Crystal record: CuSn2O3 (P4mm)

This crystal was modelled from CdSn2O3 (P4mm; itself made from SnO by substitution) by replacing Cd by Cu.

Structure relaxed by rev-vdW-DF2 in the program VASP. Relaxed separately: r2SCAN+D3(BJ) (VASP).

Computing times, on virtual CPUs of a shared Intel Xeon server
Method | k-points | One run
rev-vdW-DF2 (VASP) | 8×8×2 | 2.8 min on 4 CPUs
r2SCAN+D3(BJ) (VASP) | 8×8×2 | 4.2 min on 8 CPUs
One run is the wall time to compute the 12-atom cell from scratch, at fixed geometry with those k-points, plus any analysis of its bands, orbitals and charges, which differs between methods.

The density of states is a broadened average over interpolated bands, and can be 20% or more from the value at the Fermi level itself.

data_CuSn2O3
_symmetry_space_group_name_H-M 'P4mm'
_symmetry_Int_Tables_number 99
_cell_length_a 3.846
_cell_length_b 3.846
_cell_length_c 13.192
_cell_angle_alpha 90
_cell_angle_beta 90
_cell_angle_gamma 90
loop_
_atom_site_label
_atom_site_fract_x
_atom_site_fract_y
_atom_site_fract_z
O1 0 0.5 0.023
O2 0 0.5 0.3475
O3 0 0.5 0.6609
Cu1 0 0 0.0517
Cu2 0 0 0.3733
Sn1 0.5 0.5 0.2575
Sn2 0.5 0.5 0.5701
Sn3 0 0 0.7475
Sn4 0.5 0.5 0.9372

Formation energy (eV/atom): rev-vdW-DF2 gives −1.129, r2SCAN+D3(BJ) gives −1.099
Volume per atom (Å³): rev-vdW-DF2 gives 16.26, r2SCAN+D3(BJ) gives 15.94
Density of states within 0.4 eV of E_F (states/eV per atom): rev-vdW-DF2 gives 0.29, r2SCAN+D3(BJ) gives 0.24

It has no band gap in rev-vdW-DF2, and the states at the Fermi level are mainly Cu d and O p. PBEsol+DMFT in the program w2dynamics has no result, as it moved more charge than its fixed density allows.